Relaxed structures from a DFT study of Au on Ge's site in Ge (Fd-3m)

They can include metastable forms, forms that only their symmetry keeps from distorting, and reference structures, such as a clean host or a free molecule. Many lattices were held, and may come from another functional.

A supercell with the defect (1 Au and 63 Ge atoms, charge -1), relaxed in r2SCAN:
64
Lattice="0 0 11.3609 0 -11.3609 0 11.3609 0 0" pbc="T T T"
Ge 6.392 -10.651 0.714
Au 0.71 -10.649 0.712
Ge 3.533 -7.852 0.686
Ge 9.25 -7.85 0.741
Ge 0.712 -4.97 0.715
Ge 6.391 -4.969 0.714
Ge 3.532 -2.089 0.742
Ge 9.253 -2.088 0.686
Ge 4.973 -9.226 2.138
Ge 2.115 -6.43 2.119
Ge 7.823 -6.386 2.126
Ge 4.96 -3.553 2.127
Ge 10.67 -3.511 2.119
Ge 7.812 -0.714 2.139
Ge 10.616 -9.33 2.168
Ge 2.165 -0.607 2.166
Ge 0.682 -7.852 3.536
Ge 3.532 -4.983 3.536
Ge 9.25 -4.957 3.535
Ge 0.741 -2.087 3.536
Ge 3.6 -10.656 3.603
Ge 9.182 -10.644 3.604
Ge 6.397 -7.798 3.551
Ge 6.386 -2.142 3.551
Ge 2.135 -9.226 4.975
Ge 7.786 -9.221 4.999
Ge 4.964 -6.384 4.968
Ge 10.659 -6.386 4.962
Ge 2.124 -3.553 4.964
Ge 7.819 -3.556 4.967
Ge 4.996 -0.719 4.998
Ge 10.648 -0.713 4.975
Ge 0.711 -10.65 6.395
Ge 6.39 -10.65 6.393
Ge 3.548 -7.799 6.399
Ge 9.234 -7.798 6.389
Ge 0.711 -4.97 6.394
Ge 6.391 -4.97 6.395
Ge 3.548 -2.141 6.39
Ge 9.235 -2.141 6.399
Ge 4.996 -9.221 7.789
Ge 10.647 -9.226 7.813
Ge 2.123 -6.387 7.825
Ge 7.819 -6.384 7.821
Ge 4.965 -3.556 7.822
Ge 10.66 -3.553 7.826
Ge 2.136 -0.714 7.814
Ge 7.784 -0.719 7.787
Ge 9.18 -10.655 9.182
Ge 3.603 -10.645 9.185
Ge 6.386 -7.798 9.237
Ge 6.398 -2.142 9.238
Ge 0.739 -7.851 9.253
Ge 3.532 -4.957 9.253
Ge 9.251 -4.983 9.253
Ge 0.682 -2.088 9.254
Ge 2.167 -9.331 10.619
Ge 7.811 -9.226 10.65
Ge 10.616 -0.607 10.618
Ge 4.96 -6.386 10.662
Ge 10.669 -6.428 10.671
Ge 7.825 -3.554 10.663
Ge 2.114 -3.511 10.671
Ge 4.974 -0.714 10.651

A supercell with the defect (1 Au and 215 Ge atoms, charge -1), relaxed in r2SCAN:
216
Lattice="0 0 17.0413 0 -17.0413 0 17.0413 0 0" pbc="T T T"
Au 0.688 -16.36 0.733
Ge 6.391 -16.335 0.711
Ge 12.075 -16.329 0.706
Ge 3.513 -13.566 0.709
Ge 9.233 -13.489 0.71
Ge 0.708 -10.677 0.711
Ge 6.378 -10.665 0.713
Ge 12.067 -10.644 0.716
Ge 3.543 -7.811 0.711
Ge 9.23 -7.811 0.714
Ge 14.92 -7.811 0.709
Ge 6.397 -4.977 0.715
Ge 12.082 -4.961 0.707
Ge 0.715 -4.945 0.706
Ge 9.232 -2.133 0.709
Ge 14.95 -2.057 0.672
Ge 14.909 -13.524 0.757
Ge 3.554 -2.099 0.75
Ge 10.653 -14.909 2.131
Ge 2.107 -12.119 2.133
Ge 7.817 -12.063 2.134
Ge 13.48 -12.071 2.123
Ge 4.957 -9.239 2.13
Ge 10.654 -9.219 2.128
Ge 16.332 -9.241 2.129
Ge 2.125 -6.378 2.127
Ge 7.81 -6.397 2.129
Ge 13.507 -6.374 2.126
Ge 4.982 -3.551 2.124
Ge 10.652 -3.551 2.13
Ge 16.353 -3.487 2.109
Ge 7.812 -0.711 2.134
Ge 13.503 -0.695 2.133
Ge 2.223 -0.581 2.145
Ge 16.306 -14.982 2.154
Ge 4.982 -14.915 2.152
Ge 9.234 -16.331 3.55
Ge 3.536 -10.677 3.538
Ge 14.912 -10.665 3.549
Ge 0.711 -7.811 3.541
Ge 6.383 -7.815 3.546
Ge 12.084 -7.802 3.545
Ge 3.551 -4.959 3.546
Ge 9.233 -4.979 3.549
Ge 14.933 -4.935 3.53
Ge 0.749 -2.057 3.512
Ge 12.076 -2.126 3.541
Ge 3.628 -16.341 3.631
Ge 14.863 -16.3 3.598
Ge 0.662 -13.524 3.552
Ge 6.402 -13.485 3.553
Ge 12.067 -13.485 3.555
Ge 9.235 -10.639 3.55
Ge 6.397 -2.137 3.556
Ge 2.134 -14.905 4.967
Ge 7.818 -14.907 4.977
Ge 13.452 -14.904 5.009
Ge 4.967 -12.073 4.971
Ge 10.648 -12.062 4.971
Ge 16.338 -12.071 4.982
Ge 2.125 -9.239 4.963
Ge 7.806 -9.226 4.97
Ge 13.499 -9.228 4.963
Ge 4.965 -6.388 4.966
Ge 10.657 -6.391 4.969
Ge 16.337 -6.375 4.956
Ge 7.817 -3.556 4.97
Ge 2.13 -3.521 4.955
Ge 13.497 -3.541 4.964
Ge 5.025 -0.716 5.027
Ge 10.653 -0.709 4.971
Ge 16.328 -0.694 4.959
Ge 0.714 -16.328 6.386
Ge 6.426 -16.328 6.423
Ge 12.048 -16.328 6.412
Ge 3.546 -13.49 6.394
Ge 9.234 -13.485 6.393
Ge 14.905 -13.485 6.394
Ge 6.387 -10.65 6.389
Ge 0.704 -10.644 6.395
Ge 12.076 -10.645 6.385
Ge 3.547 -7.817 6.38
Ge 9.232 -7.81 6.389
Ge 14.916 -7.802 6.378
Ge 0.714 -4.96 6.38
Ge 6.39 -4.975 6.387
Ge 12.077 -4.968 6.384
Ge 3.559 -2.133 6.399
Ge 9.235 -2.134 6.388
Ge 14.919 -2.125 6.386
Ge 4.971 -14.908 7.814
Ge 10.639 -14.907 7.823
Ge 16.33 -14.909 7.808
Ge 2.129 -12.062 7.813
Ge 7.806 -12.069 7.811
Ge 13.49 -12.062 7.813
Ge 4.967 -9.228 7.81
Ge 10.651 -9.23 7.81
Ge 16.333 -9.219 7.808
Ge 2.132 -6.392 7.804
Ge 7.81 -6.39 7.811
Ge 13.493 -6.391 7.805
Ge 4.971 -3.56 7.816
Ge 10.654 -3.551 7.807
Ge 16.331 -3.551 7.809
Ge 2.129 -0.709 7.811
Ge 7.828 -0.713 7.826
Ge 13.49 -0.708 7.808
Ge 3.552 -16.334 9.23
Ge 9.229 -16.328 9.233
Ge 14.911 -16.331 9.227
Ge 0.71 -13.489 9.228
Ge 6.388 -13.49 9.234
Ge 12.069 -13.485 9.228
Ge 9.23 -10.652 9.231
Ge 3.547 -10.646 9.235
Ge 14.91 -10.639 9.226
Ge 0.706 -7.811 9.231
Ge 6.389 -7.812 9.231
Ge 12.072 -7.811 9.229
Ge 3.551 -4.982 9.23
Ge 9.232 -4.971 9.23
Ge 14.913 -4.979 9.228
Ge 0.711 -2.133 9.229
Ge 6.394 -2.136 9.229
Ge 12.073 -2.133 9.226
Ge 2.127 -14.913 10.649
Ge 7.816 -14.909 10.645
Ge 13.485 -14.908 10.644
Ge 16.328 -12.063 10.644
Ge 2.129 -3.56 10.646
Ge 13.491 -3.556 10.644
Ge 4.973 -0.715 10.647
Ge 10.636 -0.714 10.634
Ge 16.328 -0.711 10.65
Ge 4.966 -12.066 10.653
Ge 10.65 -12.069 10.655
Ge 2.129 -9.229 10.662
Ge 7.809 -9.231 10.653
Ge 13.491 -9.226 10.656
Ge 4.967 -6.398 10.659
Ge 10.65 -6.39 10.651
Ge 16.333 -6.397 10.651
Ge 7.807 -3.555 10.655
Ge 12.039 -16.328 12.037
Ge 0.709 -16.335 12.071
Ge 6.41 -16.34 12.052
Ge 3.55 -13.498 12.071
Ge 9.227 -13.489 12.073
Ge 14.908 -13.485 12.059
Ge 0.705 -10.664 12.082
Ge 6.385 -10.651 12.076
Ge 12.072 -10.65 12.074
Ge 3.543 -7.811 12.086
Ge 9.23 -7.812 12.073
Ge 14.915 -7.815 12.078
Ge 0.705 -4.977 12.064
Ge 6.386 -4.975 12.076
Ge 12.075 -4.975 12.071
Ge 3.551 -2.139 12.059
Ge 9.233 -2.136 12.068
Ge 14.905 -2.137 12.064
Ge 13.434 -0.716 13.437
Ge 5.003 -14.914 13.458
Ge 10.647 -14.908 13.491
Ge 16.31 -14.916 13.479
Ge 2.119 -12.102 13.51
Ge 7.808 -12.066 13.495
Ge 13.49 -12.073 13.494
Ge 4.959 -9.241 13.502
Ge 10.652 -9.228 13.494
Ge 16.331 -9.239 13.505
Ge 2.126 -6.378 13.504
Ge 7.803 -6.398 13.495
Ge 13.496 -6.387 13.497
Ge 10.646 -3.56 13.491
Ge 16.337 -3.551 13.48
Ge 4.966 -3.55 13.495
Ge 2.132 -0.726 13.48
Ge 7.815 -0.715 13.489
Ge 14.83 -16.341 14.834
Ge 3.606 -16.36 14.856
Ge 9.232 -16.333 14.91
Ge 0.712 -13.567 14.948
Ge 6.39 -13.498 14.911
Ge 12.067 -13.49 14.915
Ge 3.537 -10.672 14.923
Ge 14.924 -10.677 14.925
Ge 9.226 -10.646 14.914
Ge 0.71 -7.81 14.918
Ge 6.374 -7.811 14.918
Ge 12.082 -7.817 14.914
Ge 9.231 -4.983 14.911
Ge 14.916 -4.959 14.911
Ge 3.532 -4.942 14.93
Ge 0.67 -2.1 14.908
Ge 6.402 -2.139 14.91
Ge 12.063 -2.134 14.903
Ge 16.316 -0.581 16.238
Ge 2.167 -15.054 16.295
Ge 7.812 -14.913 16.335
Ge 13.494 -14.905 16.327
Ge 4.95 -12.102 16.34
Ge 10.648 -12.061 16.333
Ge 2.121 -9.239 16.34
Ge 7.799 -9.23 16.333
Ge 13.5 -9.239 16.336
Ge 4.958 -6.379 16.337
Ge 10.658 -6.393 16.33
Ge 16.335 -6.378 16.337
Ge 7.815 -3.559 16.332
Ge 2.118 -3.491 16.344
Ge 13.507 -3.522 16.332
Ge 4.982 -0.726 16.33
Ge 10.651 -0.709 16.332
Ge 16.329 -12.12 16.354

A supercell with the defect (1 Au and 63 Ge atoms, charge -1), relaxed in HSE06 with r2SCAN's correction to the forces for the k-mesh:
64
Lattice="0 0 11.3504 0 -11.3504 0 11.3504 0 0" pbc="T T T"
Au 0.708 -10.635 0.709
Ge 6.386 -10.642 0.709
Ge 3.527 -7.852 0.68
Ge 9.241 -7.847 0.74
Ge 0.71 -4.967 0.709
Ge 6.385 -4.966 0.707
Ge 3.53 -2.086 0.737
Ge 9.246 -2.081 0.68
Ge 4.969 -9.216 2.134
Ge 2.108 -6.427 2.112
Ge 7.814 -6.378 2.123
Ge 4.952 -3.55 2.122
Ge 10.658 -3.504 2.112
Ge 7.8 -0.714 2.136
Ge 10.591 -9.329 2.177
Ge 2.172 -0.597 2.169
Ge 0.678 -7.848 3.529
Ge 6.391 -7.79 3.543
Ge 3.528 -4.982 3.525
Ge 9.243 -4.948 3.527
Ge 0.741 -2.08 3.523
Ge 6.38 -2.142 3.543
Ge 3.604 -10.639 3.602
Ge 9.162 -10.64 3.608
Ge 2.13 -9.216 4.97
Ge 7.773 -9.208 4.997
Ge 4.957 -6.377 4.96
Ge 10.647 -6.378 4.955
Ge 7.808 -3.553 4.961
Ge 2.118 -3.549 4.951
Ge 4.99 -0.719 4.992
Ge 10.635 -0.714 4.969
Ge 0.71 -10.642 6.383
Ge 6.384 -10.643 6.383
Ge 3.544 -7.791 6.39
Ge 9.226 -7.79 6.379
Ge 0.712 -4.966 6.384
Ge 6.386 -4.967 6.384
Ge 3.546 -2.144 6.375
Ge 9.227 -2.142 6.389
Ge 4.994 -9.209 7.776
Ge 10.635 -9.216 7.801
Ge 2.119 -6.382 7.819
Ge 7.809 -6.376 7.813
Ge 4.959 -3.553 7.811
Ge 10.649 -3.549 7.818
Ge 2.133 -0.716 7.798
Ge 7.776 -0.72 7.777
Ge 3.612 -10.648 9.158
Ge 9.165 -10.639 9.163
Ge 0.739 -7.852 9.242
Ge 6.38 -7.79 9.226
Ge 3.529 -4.952 9.24
Ge 9.245 -4.981 9.242
Ge 0.682 -2.085 9.24
Ge 6.395 -2.144 9.223
Ge 2.179 -9.336 10.59
Ge 7.799 -9.216 10.639
Ge 4.972 -0.717 10.637
Ge 10.597 -0.597 10.596
Ge 4.95 -6.382 10.651
Ge 10.658 -6.426 10.661
Ge 2.111 -3.507 10.659
Ge 7.819 -3.549 10.652

A supercell with the defect (1 Au and 63 Ge atoms, charge -1), relaxed in PBEsol with r2SCAN's correction to the forces for the k-mesh:
64
Lattice="0 0 11.4023 0 -11.4023 0 11.4023 0 0" pbc="T T T"
Au 0.781 -10.625 0.642
Ge 3.605 -7.76 0.618
Ge 6.409 -10.694 0.718
Ge 9.294 -7.869 0.738
Ge 0.71 -4.994 0.715
Ge 6.427 -4.985 0.71
Ge 9.222 -2.196 0.749
Ge 3.548 -2.135 0.691
Ge 10.695 -9.365 2.131
Ge 4.935 -9.249 2.085
Ge 2.138 -6.443 2.121
Ge 7.823 -6.445 2.141
Ge 4.984 -3.562 2.133
Ge 1.966 -0.84 2.079
Ge 10.65 -3.626 2.178
Ge 7.83 -0.712 2.162
Ge 3.443 -10.684 3.437
Ge 0.687 -7.871 3.533
Ge 3.547 -4.984 3.547
Ge 9.241 -10.666 3.587
Ge 6.389 -7.867 3.557
Ge 9.239 -5.045 3.589
Ge 0.677 -2.195 3.602
Ge 6.396 -2.134 3.564
Ge 4.937 -0.695 4.941
Ge 2.121 -9.268 4.979
Ge 7.818 -9.275 5.012
Ge 4.982 -6.407 4.971
Ge 10.688 -6.446 5.004
Ge 2.134 -3.578 5.012
Ge 7.833 -3.568 4.994
Ge 10.667 -0.711 4.996
Ge 0.709 -10.694 6.419
Ge 6.416 -10.688 6.412
Ge 9.274 -7.867 6.441
Ge 3.58 -7.838 6.389
Ge 0.716 -4.985 6.4
Ge 6.415 -4.985 6.413
Ge 3.538 -2.096 6.408
Ge 9.265 -2.133 6.429
Ge 5.017 -9.264 7.813
Ge 2.164 -6.368 7.792
Ge 7.857 -6.407 7.845
Ge 10.695 -3.56 7.842
Ge 5.012 -3.502 7.816
Ge 10.745 -9.249 7.895
Ge 2.149 -0.664 7.884
Ge 7.887 -0.696 7.889
Ge 0.809 -7.76 9.225
Ge 6.439 -7.835 9.249
Ge 3.614 -4.961 9.214
Ge 3.567 -10.572 9.261
Ge 9.281 -4.982 9.279
Ge 0.731 -2.132 9.28
Ge 6.421 -2.096 9.289
Ge 9.389 -10.684 9.384
Ge 7.848 -9.267 10.707
Ge 2.132 -9.195 10.699
Ge 5.035 -6.367 10.665
Ge 10.706 -6.442 10.689
Ge 2.154 -3.593 10.67
Ge 7.815 -3.579 10.694
Ge 4.946 -0.665 10.678
Ge 10.743 -0.841 10.865

A supercell with the defect (1 Au and 63 Ge atoms, charge -1), relaxed in PBEsol with r2SCAN's correction to the forces for the k-mesh:
64
Lattice="0 0 11.4023 0 -11.4023 0 11.4023 0 0" pbc="T T T"
Au 0.714 -10.691 0.712
Ge 6.415 -10.691 0.712
Ge 3.571 -7.819 0.694
Ge 9.259 -7.819 0.729
Ge 0.714 -4.989 0.712
Ge 6.415 -4.989 0.712
Ge 3.571 -2.16 0.729
Ge 9.259 -2.16 0.694
Ge 4.963 -9.273 2.132
Ge 10.737 -9.221 2.091
Ge 2.144 -6.408 2.146
Ge 7.818 -6.407 2.142
Ge 5.008 -3.568 2.142
Ge 10.681 -3.567 2.146
Ge 2.089 -0.754 2.091
Ge 7.863 -0.702 2.132
Ge 3.524 -10.727 3.522
Ge 9.306 -10.654 3.522
Ge 6.408 -7.856 3.559
Ge 0.696 -7.819 3.569
Ge 3.572 -4.98 3.57
Ge 9.258 -4.999 3.57
Ge 0.731 -2.16 3.569
Ge 6.421 -2.122 3.559
Ge 2.13 -9.273 4.965
Ge 7.845 -9.275 4.983
Ge 4.988 -6.422 4.989
Ge 10.686 -6.407 5.009
Ge 2.14 -3.568 5.009
Ge 7.838 -3.554 4.989
Ge 4.981 -0.7 4.983
Ge 10.696 -0.702 4.965
Ge 0.714 -10.691 6.413
Ge 6.415 -10.691 6.413
Ge 3.561 -7.856 6.406
Ge 9.268 -7.856 6.42
Ge 0.714 -4.989 6.413
Ge 6.415 -4.989 6.413
Ge 3.561 -2.122 6.42
Ge 9.268 -2.122 6.406
Ge 4.981 -9.275 7.846
Ge 2.14 -6.407 7.82
Ge 7.838 -6.422 7.84
Ge 4.988 -3.554 7.84
Ge 10.686 -3.568 7.82
Ge 7.845 -0.7 7.846
Ge 10.696 -9.273 7.864
Ge 2.13 -0.702 7.864
Ge 3.524 -10.654 9.304
Ge 9.306 -10.727 9.304
Ge 6.421 -7.856 9.266
Ge 0.731 -7.819 9.257
Ge 3.572 -4.999 9.256
Ge 9.258 -4.98 9.256
Ge 0.696 -2.16 9.257
Ge 6.408 -2.122 9.266
Ge 7.863 -9.273 10.698
Ge 2.089 -9.221 10.738
Ge 5.008 -6.407 10.687
Ge 10.681 -6.408 10.683
Ge 2.144 -3.567 10.683
Ge 7.818 -3.568 10.687
Ge 10.737 -0.754 10.738
Ge 4.963 -0.702 10.698
